Relaxed structures: Y2RuAl

In Y2RuAl, every Al atom was replaced by Mg, Si or Zn. Each began in the structure of Y2RuAl, and the atoms and the lattice relaxed within its symmetry.

Y2RuAl (P4/mmm), relaxed in PBEsol (our DFT code):
{"group": "P4/mmm", "cell": {"a": 3.463, "c": 7.006}, "sites": [["Al", "1d", 0.5, 0.5, 0.5], ["Ru", "1c", 0.5, 0.5, 0], ["Y", "2g", 0, 0, 0.2281]]}

Y2RuAl (P4/mmm), relaxed in LDA (GPAW):
{"group": "P4/mmm", "cell": {"a": 3.43, "c": 6.914}, "sites": [["Al", "1d", 0.5, 0.5, 0.5], ["Ru", "1c", 0.5, 0.5, 0], ["Y", "2g", 0, 0, 0.2285]]}

Y2RuAl (P4/mmm), relaxed in revTPSS (VASP):
{"group": "P4/mmm", "cell": {"a": 3.483, "c": 7.003}, "sites": [["Al", "1d", 0.5, 0.5, 0.5], ["Ru", "1c", 0.5, 0.5, 0], ["Y", "2g", 0, 0, 0.2297]]}

Y2RuAl (P4/mmm), relaxed in OFR2 (VASP):
{"group": "P4/mmm", "cell": {"a": 3.476, "c": 7.015}, "sites": [["Al", "1d", 0.5, 0.5, 0.5], ["Ru", "1c", 0.5, 0.5, 0], ["Y", "2g", 0, 0, 0.2287]]}

Y2RuAl (P4/mmm), relaxed in HSE06 (our DFT code):
{"group": "P4/mmm", "cell": {"a": 3.493, "c": 7.069}, "sites": [["Al", "1d", 0.5, 0.5, 0.5], ["Ru", "1c", 0.5, 0.5, 0], ["Y", "2g", 0, 0, 0.2279]]}

Y2RuAl (P4/mmm), relaxed in vdW-DF-cx (SIESTA):
{"group": "P4/mmm", "cell": {"a": 3.471, "c": 7.035}, "sites": [["Al", "1d", 0.5, 0.5, 0.5], ["Ru", "1c", 0.5, 0.5, 0], ["Y", "2g", 0, 0, 0.2281]]}

Y2RuMg (P4/mmm), relaxed in PBEsol (our DFT code):
{"group": "P4/mmm", "cell": {"a": 3.388, "c": 8.169}, "sites": [["Mg", "1d", 0.5, 0.5, 0.5], ["Ru", "1c", 0.5, 0.5, 0], ["Y", "2g", 0, 0, 0.1995]]}

Y2RuMg (P4/mmm), relaxed in LDA (GPAW):
{"group": "P4/mmm", "cell": {"a": 3.352, "c": 8.024}, "sites": [["Mg", "1d", 0.5, 0.5, 0.5], ["Ru", "1c", 0.5, 0.5, 0], ["Y", "2g", 0, 0, 0.2012]]}

Y2RuMg (P4/mmm), relaxed in revTPSS (VASP):
{"group": "P4/mmm", "cell": {"a": 3.416, "c": 8.126}, "sites": [["Mg", "1d", 0.5, 0.5, 0.5], ["Ru", "1c", 0.5, 0.5, 0], ["Y", "2g", 0, 0, 0.2016]]}

Y2RuMg (P4/mmm), relaxed in OFR2 (VASP):
{"group": "P4/mmm", "cell": {"a": 3.414, "c": 8.073}, "sites": [["Mg", "1d", 0.5, 0.5, 0.5], ["Ru", "1c", 0.5, 0.5, 0], ["Y", "2g", 0, 0, 0.2019]]}

Y2RuMg (P4/mmm), relaxed in HSE06 (our DFT code):
{"group": "P4/mmm", "cell": {"a": 3.434, "c": 8.204}, "sites": [["Mg", "1d", 0.5, 0.5, 0.5], ["Ru", "1c", 0.5, 0.5, 0], ["Y", "2g", 0, 0, 0.1984]]}

Y2RuSi (P4/mmm), relaxed in PBEsol (our DFT code):
{"group": "P4/mmm", "cell": {"a": 3.474, "c": 6.616}, "sites": [["Ru", "1c", 0.5, 0.5, 0], ["Si", "1d", 0.5, 0.5, 0.5], ["Y", "2g", 0, 0, 0.2412]]}

Y2RuSi (P4/mmm), relaxed in LDA (GPAW):
{"group": "P4/mmm", "cell": {"a": 3.442, "c": 6.54}, "sites": [["Ru", "1c", 0.5, 0.5, 0], ["Si", "1d", 0.5, 0.5, 0.5], ["Y", "2g", 0, 0, 0.241]]}

Y2RuSi (P4/mmm), relaxed in revTPSS (VASP):
{"group": "P4/mmm", "cell": {"a": 3.489, "c": 6.649}, "sites": [["Ru", "1c", 0.5, 0.5, 0], ["Si", "1d", 0.5, 0.5, 0.5], ["Y", "2g", 0, 0, 0.2419]]}

Y2RuSi (P4/mmm), relaxed in OFR2 (VASP):
{"group": "P4/mmm", "cell": {"a": 3.487, "c": 6.666}, "sites": [["Ru", "1c", 0.5, 0.5, 0], ["Si", "1d", 0.5, 0.5, 0.5], ["Y", "2g", 0, 0, 0.2408]]}

Y2RuSi (P4/mmm), relaxed in HSE06 (our DFT code):
{"group": "P4/mmm", "cell": {"a": 3.505, "c": 6.666}, "sites": [["Ru", "1c", 0.5, 0.5, 0], ["Si", "1d", 0.5, 0.5, 0.5], ["Y", "2g", 0, 0, 0.2402]]}

Y2RuZn (P4/mmm), relaxed in PBEsol (our DFT code):
{"group": "P4/mmm", "cell": {"a": 3.429, "c": 6.965}, "sites": [["Ru", "1c", 0.5, 0.5, 0], ["Y", "2g", 0, 0, 0.233], ["Zn", "1d", 0.5, 0.5, 0.5]]}

Y2RuZn (P4/mmm), relaxed in LDA (GPAW):
{"group": "P4/mmm", "cell": {"a": 3.391, "c": 6.847}, "sites": [["Ru", "1c", 0.5, 0.5, 0], ["Y", "2g", 0, 0, 0.235], ["Zn", "1d", 0.5, 0.5, 0.5]]}

Y2RuZn (P4/mmm), relaxed in revTPSS (VASP):
{"group": "P4/mmm", "cell": {"a": 3.438, "c": 6.928}, "sites": [["Ru", "1c", 0.5, 0.5, 0], ["Y", "2g", 0, 0, 0.2353], ["Zn", "1d", 0.5, 0.5, 0.5]]}

Y2RuZn (P4/mmm), relaxed in OFR2 (VASP):
{"group": "P4/mmm", "cell": {"a": 3.441, "c": 6.969}, "sites": [["Ru", "1c", 0.5, 0.5, 0], ["Y", "2g", 0, 0, 0.2336], ["Zn", "1d", 0.5, 0.5, 0.5]]}

Y2RuZn (P4/mmm), relaxed in HSE06 (our DFT code):
{"group": "P4/mmm", "cell": {"a": 3.468, "c": 7.074}, "sites": [["Ru", "1c", 0.5, 0.5, 0], ["Y", "2g", 0, 0, 0.2305], ["Zn", "1d", 0.5, 0.5, 0.5]]}

Y2RuZn (P4/mmm), relaxed in vdW-DF-cx (SIESTA):
{"group": "P4/mmm", "cell": {"a": 3.435, "c": 6.905}, "sites": [["Ru", "1c", 0.5, 0.5, 0], ["Y", "2g", 0, 0, 0.2351], ["Zn", "1d", 0.5, 0.5, 0.5]]}

Y2RuSi (P4/mmm), held on the lattice of Y2RuAl, relaxed in r2SCAN (our DFT code):
{"group": "P4/mmm", "cell": {"a": 3.502, "c": 7.08}, "sites": [["Ru", "1c", 0.5, 0.5, 0], ["Si", "1d", 0.5, 0.5, 0.5], ["Y", "2g", 0, 0, 0.2361]]}

Y2RuSi (P4/mmm), held on the lattice of Y2RuAl, relaxed in PBEsol (our DFT code):
{"group": "P4/mmm", "cell": {"a": 3.463, "c": 7.006}, "sites": [["Ru", "1c", 0.5, 0.5, 0], ["Si", "1d", 0.5, 0.5, 0.5], ["Y", "2g", 0, 0, 0.2363]]}

Y2RuSi (P4/mmm), held on the lattice of Y2RuAl, relaxed in LDA (GPAW):
{"group": "P4/mmm", "cell": {"a": 3.429, "c": 6.914}, "sites": [["Ru", "1c", 0.5, 0.5, 0], ["Si", "1d", 0.5, 0.5, 0.5], ["Y", "2g", 0, 0, 0.2363]]}

Y2RuSi (P4/mmm), held on the lattice of Y2RuAl, relaxed in revTPSS (VASP):
{"group": "P4/mmm", "cell": {"a": 3.483, "c": 7.003}, "sites": [["Ru", "1c", 0.5, 0.5, 0], ["Si", "1d", 0.5, 0.5, 0.5], ["Y", "2g", 0, 0, 0.2378]]}

Y2RuSi (P4/mmm), held on the lattice of Y2RuAl, relaxed in OFR2 (VASP):
{"group": "P4/mmm", "cell": {"a": 3.476, "c": 7.016}, "sites": [["Ru", "1c", 0.5, 0.5, 0], ["Si", "1d", 0.5, 0.5, 0.5], ["Y", "2g", 0, 0, 0.2364]]}

Y2RuSi (P4/mmm), held on the lattice of Y2RuAl, relaxed in HSE06 (our DFT code):
{"group": "P4/mmm", "cell": {"a": 3.492, "c": 7.073}, "sites": [["Ru", "1c", 0.5, 0.5, 0], ["Si", "1d", 0.5, 0.5, 0.5], ["Y", "2g", 0, 0, 0.2347]]}
